Relaxed structures: Mg2ZnSi2GeP6

The amount of S in Mg2ZnSi2GeP6 was varied, by putting it in place of one P atom (next to 1 Ge, 2 Mg and 1 Zn) in cells of 36 and 12 atoms. In each cell the atoms and the lattice relaxed.

Mg2ZnSi2GeP6 (Cm), relaxed in PBEsol (VASP):
{"group": "Cm", "cell": {"a": 6.668, "b": 11.558, "c": 6.465, "beta": 90.15}, "sites": [["Ge", "2a", 0.3284, 0, 0.4706], ["Mg", "4b", 0.0015, 0.3302, 0.0117], ["P", "2a", 0.3198, 0, 0.123], ["P", "2a", 0.4883, 0.5, 0.6322], ["P", "4b", 0.0057, 0.3275, 0.6131], ["P", "4b", 0.3404, 0.3418, 0.1426], ["Si", "4b", 0.3354, 0.3355, 0.4759], ["Zn", "2a", 0.4974, 0.5, 0.0076]]}

Mg2ZnSi2GeP6 (Cm), relaxed in PBE (GPAW):
{"group": "Cm", "cell": {"a": 6.751, "b": 11.703, "c": 6.523, "beta": 90.11}, "sites": [["Ge", "2a", 0.3377, 0, 0.5305], ["Mg", "4b", 0.165, 0.1697, 0.987], ["P", "2a", 0.1793, 0.5, 0.3697], ["P", "2a", 0.3453, 0, 0.8791], ["P", "4b", 0.1602, 0.1731, 0.3867], ["P", "4b", 0.3274, 0.3406, 0.8578], ["Si", "4b", 0.3314, 0.3352, 0.525], ["Zn", "2a", 0.1699, 0.5, 0.988]]}

S substituting for P (next to 1 Ge, 2 Mg and 1 Zn) in Mg2ZnSi2GeP6 (Cm), 5.56% S, relaxed in PBEsol (VASP):
36
Lattice="5.7803 3.3783 -6.4324 0.0356 6.695 6.4324 5.765 -3.3284 6.4443" pbc="T T T"
Si 5.796 3.376 -3.048
P 5.801 3.47 -0.89
Mg 5.859 1.196 -0.068
Mg 9.669 1.152 -0.081
Mg 3.798 4.541 -0.076
Zn 7.637 4.545 -0.072
Mg 5.721 7.872 -0.076
Zn 1.98 1.095 -0.02
P 1.865 1.162 2.395
P 7.581 4.577 2.355
P 9.621 0.983 2.49
P 5.861 1.187 2.509
P 3.873 4.414 2.504
P 5.869 7.87 2.504
Ge 9.627 3.396 3.197
Ge 3.823 0.032 3.421
Si 7.708 -0.017 3.393
Si 1.948 3.345 3.384
Si 5.826 3.389 3.375
Si 7.733 6.691 3.375
Ge 3.874 6.717 3.454
P 7.726 -0.121 5.547
P 1.87 3.294 5.542
P 5.913 3.371 5.536
S 9.521 3.457 5.515
P 7.792 6.625 5.536
P 3.732 0.084 5.67
P 3.887 6.71 5.699
Mg 5.811 1.103 6.351
Mg 3.868 4.381 6.365
Zn 7.634 4.547 6.422
P 7.664 4.529 8.839
P 5.933 1.229 8.922
P 3.877 4.383 8.941
Si 5.843 3.386 9.825
P 5.942 3.422 11.98

S substituting for P (next to 1 Ge, 2 Mg and 1 Zn) in Mg2ZnSi2GeP6 (Cm), 16.7% S, relaxed in PBEsol (VASP):
12
Lattice="-0.0139 0.008 -6.3999 5.7702 -3.3314 0.0167 -5.8101 -3.4005 -0.0083" pbc="T T T"
P 1.738 -5.507 -3.998
P 3.846 -2.424 -3.894
P 0.161 -2.142 -3.902
Ge -1.955 -3.374 -3.191
Si -5.774 -3.391 -3.04
Si 1.92 -3.39 -3.023
P -5.725 -3.361 -0.872
P 1.918 -3.447 -0.855
S -2.043 -3.324 -0.847
Mg -1.973 -5.605 -0.069
Mg -0.033 -2.243 -0.069
Zn 1.819 -5.553 -0.005

S substituting for P (next to 1 Ge, 2 Mg and 1 Zn) in Mg2ZnSi2GeP6 (Cm), 16.7% S, relaxed in PBE (GPAW):
12
Lattice="-0.0091 0.0052 -6.4664 5.8482 -3.3765 0.0108 -5.8832 -3.4371 -0.0054" pbc="T T T"
P 1.755 -5.569 -4.037
P 3.899 -2.468 -3.943
P 0.176 -2.163 -3.948
Ge -1.976 -3.415 -3.203
Si -5.849 -3.429 -3.071
Si 1.948 -3.43 -3.06
P 1.948 -3.478 -0.875
P -5.807 -3.405 -0.886
S -2.052 -3.371 -0.822
Mg -0.016 -2.268 -0.077
Mg 3.894 -2.249 -0.071
Zn 1.837 -5.616 -0.027
